Relaxed structures: AgGe2As3

In AgGe2As3, one As atom in 18 (site 1 of 3) was replaced by Si, Se or Sb. All runs used one cell of 36 atoms, in which the atoms and the lattice relaxed.

AgGe2As3 (Cc), relaxed in PBEsol:
{"group": "Cc", "cell": {"a": 6.992, "b": 12.293, "c": 6.97, "beta": 108.44}, "sites": [["Ag", "4a", 0.4998, 0.4186, 0.5015], ["As", "4a", 0.3758, 0.247, 0.6224], ["As", "4a", 0.381, 0.4091, 0.1236], ["As", "4a", 0.381, 0.0782, 0.1287], ["Ge", "4a", 0.0185, 0.4161, 0.0053], ["Ge", "4a", 0.4974, 0.2452, 0.003]]}

AgGe2As3 (Cc), relaxed in r2SCAN+D3(BJ)-ATM:
{"group": "Cc", "cell": {"a": 6.994, "b": 12.284, "c": 6.928, "beta": 107.77}, "sites": [["Ag", "4a", 0.0022, 0.0793, 0.0051], ["As", "4a", 0.3731, 0.246, 0.6213], ["As", "4a", 0.3778, 0.4051, 0.1235], ["As", "4a", 0.3839, 0.077, 0.1294], ["Ge", "4a", 0.02, 0.4151, 0.0042], ["Ge", "4a", 0.4964, 0.2439, 0.001]]}

AgGe2As3 (Cc), relaxed in HISS:
{"group": "Cc", "cell": {"a": 6.977, "b": 12.224, "c": 6.936, "beta": 108.09}, "sites": [["Ag", "4a", 0.0022, 0.0811, 0.0072], ["As", "4a", 0.3712, 0.243, 0.6224], ["As", "4a", 0.3777, 0.4046, 0.1229], ["As", "4a", 0.3867, 0.0774, 0.1292], ["Ge", "4a", 0.0208, 0.4155, 0.003], ["Ge", "4a", 0.4947, 0.2445, 0.9999]]}

AgGe2As3 (Cc), relaxed in HSE06:
{"group": "Cc", "cell": {"a": 7.023, "b": 12.314, "c": 6.983, "beta": 108.04}, "sites": [["Ag", "4a", 0.0011, 0.081, 0.0047], ["As", "4a", 0.3729, 0.2442, 0.6225], ["As", "4a", 0.3785, 0.4056, 0.1229], ["As", "4a", 0.3844, 0.0776, 0.1296], ["Ge", "4a", 0.0207, 0.4157, 0.0039], ["Ge", "4a", 0.4957, 0.2444, 0.0008]]}

Si substituting for As (site 1 of 3) in AgGe2As3 (Cc), 1 in 18, relaxed in r2SCAN:
36
Lattice="1.3527 -6.1512 6.6139 1.3463 6.1471 6.6115 -9.1788 0.0034 6.6198" pbc="T T T"
As 0.063 1.143 2.501
Ag -1.067 -0.998 3.276
As -1.042 -1.136 5.803
As -4.572 0.963 5.751
As -1.007 3.146 5.803
Ge -2.147 -3.127 6.598
Ge 1.236 -1.036 6.571
Ag -2.158 1.011 6.594
Ge -5.763 -1.017 6.657
As -2.099 -3.13 9.115
Si -5.602 -0.95 9.07
As 1.349 -0.967 9.06
As -2.155 1.124 9.117
As -5.626 3.018 9.126
As 1.436 3.004 9.111
As -2.143 5.181 9.075
Ge -3.375 -5.12 9.889
Ge 0.292 -3.03 9.905
Ge -6.674 -2.941 9.88
Ag -3.332 -1.011 9.881
Ge -6.832 0.968 9.874
Ge 0.128 1.034 9.886
Ge -3.24 3.129 9.911
As -6.683 -3.029 12.402
As -3.202 -1.149 12.404
As -6.728 0.972 12.363
As 0.287 0.966 12.37
As -3.184 3.143 12.419
As -6.677 5.001 12.422
Ag -7.823 -5.178 13.211
Ge -4.303 -3.138 13.219
Ge -0.938 -1.028 13.204
Ag -4.313 0.988 13.222
Ge -7.797 3.021 13.225
As -4.302 1.15 15.746
Ag -5.421 -0.988 16.518

Si substituting for As (site 1 of 3) in AgGe2As3 (Cc), 1 in 18, relaxed in PBEsol:
36
Lattice="1.3339 -6.1251 6.5965 1.3229 6.1142 6.5887 -9.157 0.0039 6.6245" pbc="T T T"
As 0.039 1.092 2.487
Ag -1.071 -1.022 3.286
As -4.543 0.967 5.748
As -1.068 -1.093 5.786
As -1.025 3.128 5.785
Ge 1.22 -1.024 6.546
Ge -2.155 -3.102 6.582
Ag -2.161 1.031 6.59
Ge -5.75 -1.001 6.655
As 1.341 -0.976 9.034
As -2.118 -3.118 9.095
Si -5.567 -0.953 9.065
As -2.188 1.081 9.086
As -5.639 3.008 9.114
As 1.403 2.991 9.084
As -2.136 5.142 9.058
Ge -3.383 -5.113 9.87
Ge 0.268 -3.033 9.873
Ge -6.665 -2.935 9.864
Ag -3.312 -1.035 9.882
Ge -6.824 0.948 9.86
Ge 0.103 1.013 9.857
Ge -3.257 3.101 9.889
As -6.708 0.976 12.347
As 0.275 0.966 12.339
As -6.692 -3.026 12.381
As -3.24 -1.108 12.379
As -3.213 3.116 12.394
As -6.695 5.014 12.4
Ag -7.823 -5.13 13.209
Ge -4.319 -3.12 13.194
Ge -0.965 -1.017 13.172
Ag -4.331 1.003 13.213
Ge -7.798 3.017 13.205
As -4.344 1.103 15.711
Ag -5.442 -1.011 16.503

Si substituting for As (site 1 of 3) in AgGe2As3 (Cc), 1 in 18, relaxed in r2SCAN+D3(BJ)-ATM:
36
Lattice="1.3453 -6.1226 6.5812 1.3438 6.125 6.5837 -9.1401 0.0024 6.5885" pbc="T T T"
As 0.062 1.142 2.491
Ag -1.063 -0.995 3.252
As -4.551 0.958 5.725
As -1.036 -1.13 5.769
As -0.999 3.134 5.782
Ge 1.231 -1.028 6.542
Ge -2.137 -3.112 6.566
Ge -5.741 -1.011 6.629
Ag -2.147 1.005 6.56
As 1.342 -0.956 9.019
Si -5.576 -0.943 9.03
As -2.132 5.163 9.037
As -2.089 -3.114 9.072
As -2.146 1.123 9.074
As -5.601 3.007 9.086
As 1.436 2.994 9.069
Ge -3.363 -5.096 9.842
Ge -6.646 -2.925 9.836
Ag -3.312 -1.004 9.833
Ge -6.803 0.965 9.828
Ge 0.127 1.036 9.84
Ge 0.29 -3.011 9.864
Ge -3.226 3.118 9.87
As -6.656 -3.015 12.348
As -3.19 -1.143 12.346
As -6.697 0.969 12.305
As 0.286 0.965 12.313
As -3.168 3.136 12.367
As -6.645 4.983 12.363
Ag -7.793 -5.156 13.146
Ge -0.935 -1.02 13.145
Ge -4.286 -3.125 13.16
Ag -4.292 0.988 13.157
Ge -7.761 3.01 13.164
As -4.284 1.152 15.674
Ag -5.399 -0.979 16.435

Si substituting for As (site 1 of 3) in AgGe2As3 (Cc), 1 in 18, relaxed in HSE06:
36
Lattice="1.3377 -6.1568 6.5846 1.3294 6.1452 6.5756 -9.2042 0.0013 6.6145" pbc="T T T"
As 0.058 1.152 2.501
Ag -1.079 -0.998 3.253
As -4.606 0.949 5.742
As -1.053 -1.153 5.786
As -1.019 3.137 5.776
Ge 1.22 -1.051 6.537
Ge -2.152 -3.142 6.575
Ge -5.793 -1.033 6.646
Ag -2.184 0.995 6.566
As 1.318 -0.962 9.024
As -2.181 5.192 9.033
As -2.118 -3.131 9.085
Si -5.63 -0.943 9.063
As -2.179 1.128 9.094
As -5.65 3.013 9.102
As 1.417 2.999 9.069
Ge -3.409 -5.114 9.849
Ge -6.696 -2.931 9.849
Ag -3.347 -1.011 9.84
Ge -6.87 0.97 9.845
Ge 0.099 1.042 9.827
Ge 0.277 -3.028 9.853
Ge -3.257 3.138 9.866
As 0.247 0.948 12.313
As -6.779 0.958 12.337
As -6.714 -3.035 12.37
As -3.246 -1.159 12.37
As -3.21 3.143 12.37
As -6.719 4.982 12.387
Ge -0.978 -1.048 13.133
Ag -7.863 -5.19 13.173
Ge -4.331 -3.154 13.174
Ag -4.357 0.988 13.173
Ge -7.833 3.006 13.185
As -4.354 1.153 15.7
Ag -5.469 -0.996 16.451

Se substituting for As (site 1 of 3) in AgGe2As3 (Cc), 1 in 18, relaxed in r2SCAN:
36
Lattice="1.3352 -6.1628 6.6931 1.334 6.175 6.7045 -9.1816 0.0071 6.7269" pbc="T T T"
As 0.012 1.155 2.562
Ag -1.068 -1.019 3.361
As -4.544 0.972 5.814
As -1.062 -1.128 5.885
As -1.025 3.159 5.865
Ge -5.782 -1.039 6.558
Ag 1.327 -5.13 6.731
Ge -2.13 -3.146 6.669
Ge 1.197 -1.02 6.681
Ag -2.147 1.028 6.72
As -2.116 -3.145 9.19
Se -5.791 -0.935 9.162
As 1.362 -0.947 9.18
As -2.156 1.122 9.244
As -5.574 3.05 9.217
As 1.391 3.023 9.229
As -2.13 5.218 9.159
Ge -3.362 -5.134 10.009
Ge 0.262 -2.992 10.037
Ge 0.113 1.033 10.024
Ge -3.193 3.156 10.02
Ge -6.761 -3.11 10.135
Ag -3.257 -1.036 10.063
Ge -6.91 1.156 10.101
As 0.269 0.968 12.519
As -3.169 3.141 12.536
As -6.692 -3.005 12.633
As -3.251 -1.12 12.593
As -6.735 0.978 12.575
As -6.755 5.06 12.634
Ge -4.302 -3.141 13.388
Ge -0.971 -1.02 13.353
Ag -4.324 1.047 13.43
Ge -7.824 3.035 13.42
As -4.305 1.13 15.955
Ag -5.415 -1.022 16.798

Se substituting for As (site 1 of 3) in AgGe2As3 (Cc), 1 in 18, relaxed in PBEsol:
36
Lattice="1.3433 -6.1371 6.6878 1.3415 6.1266 6.6786 -9.1378 -0.0037 6.6918" pbc="T T T"
As 0.003 1.094 2.529
Ag -1.053 -1.038 3.381
As -4.487 0.978 5.783
As -1.027 3.116 5.826
As -1.056 -1.085 5.876
Ge -5.746 -1.021 6.523
Ag 1.34 -5.065 6.714
Ge -2.104 -3.126 6.657
Ge 1.215 -1.014 6.67
Ag -2.137 1.039 6.726
Se -5.737 -0.96 9.109
As -2.065 5.156 9.121
As -2.107 -3.122 9.169
As 1.408 -0.973 9.166
As -2.155 1.03 9.222
As -5.523 3.021 9.192
As 1.376 2.991 9.186
Ge -3.327 -5.134 9.976
Ge 0.271 -3.009 9.999
Ge 0.128 0.993 9.99
Ge -6.865 1.126 10.047
Ge -3.15 3.103 9.988
Ge -6.735 -3.119 10.084
Ag -3.296 -1.076 10.06
As 0.323 0.95 12.483
As -6.665 0.962 12.524
As -3.128 3.099 12.502
As -6.634 -2.997 12.585
As -3.225 -1.09 12.561
As -6.727 5.049 12.583
Ge -0.935 -1.028 13.315
Ge -4.263 -3.128 13.359
Ag -4.294 1.052 13.393
Ge -7.793 3.004 13.352
As -4.269 1.043 15.89
Ag -5.361 -1.071 16.767

Se substituting for As (site 1 of 3) in AgGe2As3 (Cc), 1 in 18, relaxed in r2SCAN+D3(BJ)-ATM:
36
Lattice="1.3299 -6.1378 6.6602 1.3285 6.1506 6.6723 -9.1416 0.0077 6.6936" pbc="T T T"
As 0.011 1.153 2.551
Ag -1.061 -1.014 3.339
As -4.522 0.966 5.787
As -1.019 3.148 5.838
As -1.06 -1.123 5.854
Ge -5.757 -1.036 6.527
Ge -2.119 -3.135 6.638
Ge 1.19 -1.015 6.648
Ag 1.322 -5.109 6.695
Ag -2.136 1.025 6.687
As -2.106 -3.131 9.147
Se -5.768 -0.93 9.114
As 1.358 -0.94 9.135
As -2.118 5.2 9.113
As -2.149 1.117 9.201
As -5.547 3.039 9.174
As 1.388 3.01 9.187
Ge -3.347 -5.113 9.962
Ge 0.262 -2.975 9.99
Ag -3.255 -1.033 10.006
Ge 0.113 1.029 9.976
Ge -3.176 3.146 9.972
Ge -6.729 -3.097 10.087
Ge -6.88 1.155 10.053
As -3.238 -1.116 12.528
As -6.703 0.973 12.514
As 0.27 0.963 12.458
As -3.153 3.129 12.476
As -6.661 -2.991 12.573
As -6.727 5.041 12.574
Ge -4.281 -3.13 13.324
Ge -0.967 -1.015 13.287
Ag -4.303 1.043 13.362
Ge -7.788 3.021 13.357
As -4.287 1.124 15.877
Ag -5.391 -1.019 16.714

Se substituting for As (site 1 of 3) in AgGe2As3 (Cc), 1 in 18, relaxed in HSE06:
36
Lattice="1.4085 -6.1515 6.7142 1.4078 6.1482 6.7113 -9.126 -0.001 6.629" pbc="T T T"
As 0.05 1.145 2.538
Ag -1.048 -1.028 3.344
As -4.494 0.974 5.769
As -0.951 3.16 5.837
As -0.981 -1.147 5.885
Ge -5.741 -1.039 6.509
Ag 1.396 -5.099 6.704
Ge -2.065 -3.142 6.681
Ge 1.267 -1.027 6.702
Ag -2.088 1.021 6.677
Se -5.699 -0.968 9.088
As -2.042 5.182 9.135
As -2.004 -3.161 9.182
As 1.46 -0.964 9.19
As -2.049 1.125 9.22
As -5.466 3.002 9.172
As 1.499 2.98 9.217
Ge -3.273 -5.126 9.99
Ge 0.364 -3.004 10.049
Ag -3.164 -1.036 10.029
Ge 0.209 1.02 10.025
Ge -6.832 1.133 10.013
Ge -3.102 3.135 10.021
Ge -6.692 -3.118 10.077
As -6.621 0.962 12.481
As 0.399 0.957 12.512
As -3.019 3.14 12.529
As -6.533 -2.974 12.559
As -3.097 -1.149 12.574
As -6.624 5.013 12.56
Ag -4.209 1.025 13.348
Ge -7.717 3.005 13.335
Ge -4.171 -3.142 13.382
Ge -0.831 -1.035 13.357
As -4.12 1.131 15.891
Ag -5.251 -1.025 16.723

Sb substituting for As (site 1 of 3) in AgGe2As3 (Cc), 1 in 18, relaxed in r2SCAN:
36
Lattice="1.373 -6.1913 6.6607 1.3666 6.1996 6.6697 -9.2024 0.0097 6.6484" pbc="T T T"
As 0.038 1.197 2.547
Ag -1.065 -0.981 3.304
As -4.58 0.976 5.744
As -1.027 -1.163 5.835
As -1.018 3.164 5.85
Ge -5.811 -1.041 6.505
Ge -2.127 -3.159 6.623
Ge 1.234 -1.045 6.628
Ag -2.168 0.99 6.604
Ag 1.35 -5.23 6.679
As -2.072 -3.162 9.149
As 1.368 -0.952 9.12
Sb -5.567 -0.949 9.144
As -2.079 1.191 9.136
As -2.119 5.243 9.135
As 1.44 3.042 9.212
As -5.598 3.084 9.161
Ge -3.361 -5.143 9.928
Ge -6.76 -3.117 10.017
Ge 0.301 -3.01 9.979
Ag -3.036 -0.979 10.044
Ge -6.919 1.15 10.003
Ge 0.162 1.056 9.965
Ge -3.197 3.17 9.954
As -6.695 -3.058 12.539
As -6.756 1.001 12.478
As 0.305 0.966 12.463
As -3.154 3.158 12.462
As -6.744 5.037 12.476
As -3.189 -1.136 12.554
Ge -4.287 -3.164 13.297
Ge -0.916 -1.038 13.311
Ag -4.331 1.038 13.301
Ge -7.826 3.05 13.329
As -4.271 1.128 15.838
Ag -5.431 -1.002 16.613

Sb substituting for As (site 1 of 3) in AgGe2As3 (Cc), 1 in 18, relaxed in PBEsol:
36
Lattice="1.3102 -6.1699 6.6327 1.3048 6.1805 6.6436 -9.2155 0.01 6.7102" pbc="T T T"
As -0.01 1.136 2.538
Ag -1.071 -1.014 3.329
As -1.102 -1.099 5.83
As -4.583 0.992 5.778
As -1.081 3.148 5.835
Ge -5.829 -1.016 6.527
Ge -2.176 -3.128 6.611
Ge 1.186 -1.023 6.592
Ag -2.198 1.025 6.637
Ag 1.3 -5.175 6.669
As -2.153 -3.146 9.135
As 1.305 -0.964 9.092
As -2.179 1.135 9.138
As -2.163 5.21 9.14
Sb -5.594 -0.962 9.172
As 1.34 3.041 9.166
As -5.667 3.077 9.181
Ge -3.414 -5.143 9.925
Ge 0.217 -3.018 9.939
Ge 0.089 1.038 9.935
Ge -3.271 3.145 9.948
Ge -6.815 -3.121 10.033
Ge -6.956 1.126 10.029
Ag -3.083 -1.012 10.073
As 0.218 0.981 12.438
As -6.805 1.014 12.512
As -3.262 3.143 12.456
As -6.847 5.079 12.506
As -6.79 -3.053 12.553
As -3.313 -1.078 12.552
Ge -4.385 -3.135 13.289
Ge -1.015 -1.015 13.279
Ag -4.406 1.069 13.334
Ge -7.906 3.059 13.347
As -4.41 1.074 15.839
Ag -5.53 -1.03 16.642

Sb substituting for As (site 1 of 3) in AgGe2As3 (Cc), 1 in 18, relaxed in r2SCAN+D3(BJ)-ATM:
36
Lattice="1.3677 -6.1663 6.6307 1.3598 6.1724 6.6378 -9.1631 0.0098 6.6179" pbc="T T T"
As 0.037 1.195 2.531
Ag -1.058 -0.975 3.283
As -4.562 0.969 5.718
As -1.024 -1.163 5.805
As -1.014 3.15 5.825
Ge -5.789 -1.038 6.476
Ag 1.343 -5.211 6.642
Ge -2.118 -3.149 6.596
Ge 1.227 -1.043 6.598
Ag -2.158 0.983 6.565
As -2.061 -3.151 9.109
Sb -5.538 -0.942 9.103
As 1.361 -0.946 9.078
As -2.071 1.188 9.088
As -5.572 3.07 9.121
As -2.11 5.223 9.094
As 1.436 3.029 9.172
Ge -3.349 -5.122 9.884
Ge 0.302 -2.996 9.936
Ge 0.159 1.053 9.92
Ge -3.183 3.158 9.91
Ge -6.728 -3.101 9.974
Ag -3.015 -0.974 9.997
Ge -6.89 1.145 9.958
As -6.728 0.993 12.422
As 0.301 0.957 12.406
As -3.14 3.143 12.406
As -6.719 5.012 12.415
As -6.666 -3.046 12.484
As -3.179 -1.135 12.497
Ge -4.269 -3.155 13.239
Ag -4.314 1.032 13.234
Ge -0.914 -1.037 13.252
Ge -7.794 3.034 13.271
As -4.255 1.123 15.762
Ag -5.408 -0.999 16.531

Sb substituting for As (site 1 of 3) in AgGe2As3 (Cc), 1 in 18, relaxed in HISS:
36
Lattice="1.3413 -6.1362 6.6208 1.3345 6.1485 6.6336 -9.1654 0.0121 6.647" pbc="T T T"
As 0.028 1.193 2.534
Ag -1.065 -0.995 3.269
As -4.59 0.977 5.735
As -1.044 -1.157 5.806
As -1.011 3.174 5.823
Ge -5.8 -1.023 6.501
Ag 1.327 -5.163 6.619
Ge -2.127 -3.125 6.604
Ge 1.192 -1.029 6.6
Ag -2.171 1.005 6.567
As -2.075 -3.165 9.102
Sb -5.588 -0.937 9.117
As 1.305 -0.944 9.074
As -2.104 1.186 9.106
As -5.577 3.027 9.133
As -2.16 5.196 9.1
As 1.416 2.982 9.155
Ge -3.379 -5.099 9.897
Ge 0.275 -2.988 9.938
Ge 0.115 1.046 9.924
Ge -3.203 3.139 9.929
Ge -6.74 -3.087 10.001
Ag -3.062 -0.993 9.983
Ge -6.916 1.139 9.988
As -6.774 0.998 12.444
As 0.24 0.965 12.401
As -3.162 3.168 12.409
As -6.74 4.991 12.436
As -6.678 -2.99 12.495
As -3.21 -1.133 12.498
Ag -4.341 1.046 13.236
Ge -4.297 -3.126 13.255
Ge -0.961 -1.022 13.255
Ge -7.807 3.034 13.3
As -4.298 1.135 15.778
Ag -5.446 -1.003 16.525

Sb substituting for As (site 1 of 3) in AgGe2As3 (Cc), 1 in 18, relaxed in HSE06:
36
Lattice="1.3543 -6.1808 6.6689 1.347 6.1885 6.6775 -9.2173 0.0101 6.686" pbc="T T T"
As 0.024 1.187 2.551
Ag -1.066 -1.002 3.31
As -1.052 -1.156 5.848
As -4.597 0.983 5.767
As -1.025 3.18 5.857
Ge -5.829 -1.029 6.535
Ge -2.141 -3.149 6.644
Ge 1.207 -1.035 6.64
Ag -2.178 1.01 6.623
Ag 1.34 -5.2 6.681
As 1.337 -0.957 9.134
As -2.093 -3.177 9.163
Sb -5.594 -0.949 9.172
As -2.116 1.179 9.163
As 1.421 3.014 9.217
As -5.616 3.057 9.189
As -2.148 5.227 9.156
Ge -3.393 -5.142 9.958
Ge 0.278 -3.012 10
Ge 0.125 1.047 9.985
Ge -6.95 1.14 10.043
Ge -3.22 3.159 9.985
Ge -6.777 -3.11 10.058
Ag -3.062 -1.001 10.071
As -6.791 1.003 12.52
As 0.266 0.969 12.482
As -3.183 3.174 12.486
As -6.78 5.033 12.518
As -6.722 -3.028 12.573
As -3.23 -1.131 12.587
Ge -4.319 -3.153 13.338
Ge -0.957 -1.03 13.339
Ag -4.358 1.055 13.339
Ge -7.852 3.05 13.379
As -4.321 1.123 15.882
Ag -5.467 -1.019 16.654
